Crystal record: Mn3Te4 (R-3m)

Mn3Te4 was derived from Pt3Te4 (R-3m) by replacing Pt by Mn.

How was it computed?
The geometry is from rev-vdW-DF2 (VASP, 500 eV cutoff) under symmetry constraints. Single-point runs followed with r2SCAN+rVV10 (VASP).

Computing times, on virtual CPUs of a shared server
Method | k-points | One run
rev-vdW-DF2 (VASP) | 10×10×10 | 7.7 min on 16 CPUs
r2SCAN+rVV10 (VASP) | 10×10×10 | 26 min on 16 CPUs
One run is the wall time to compute the 7-atom cell from scratch, at fixed geometry with those k-points, plus any analysis of its bands, orbitals and charges, which differs between methods.

The density of states is a broadened average over interpolated bands, and can be 20% or more from the value at the Fermi level itself. The formation energy's elemental references include antiferromagnetic fcc Mn. The spins were started parallel, and another order may lie lower.

Where are the atoms?
The crystal is trigonal, R-3m (No. 166, hexagonal axes), with a = 3.833 Å, c = 36.990 Å. Its sites are Te 6c (0, 0, 0.0455), 6c (0, 0, 0.2076); Mn 6c (0, 0, 0.3387), 3b (0, 0, 1/2).

What does the calculation predict?
Property | Method and value
Formation energy (eV/atom) | rev-vdW-DF2 gives −0.066
Spin moment per atom (μB) | rev-vdW-DF2 gives 0.54, r2SCAN+rVV10 gives 1.04
Volume per atom (Å³) | rev-vdW-DF2 gives 22.42
Density of states at E_F (states/eV per atom) | rev-vdW-DF2 gives 0.90, r2SCAN+rVV10 gives 0.49

It has no band gap in rev-vdW-DF2, and the states at the Fermi level are mainly Mn d. Local-orbital vdW-DF in the program SIESTA has no result, as its relaxation didn't settle in 14 steps.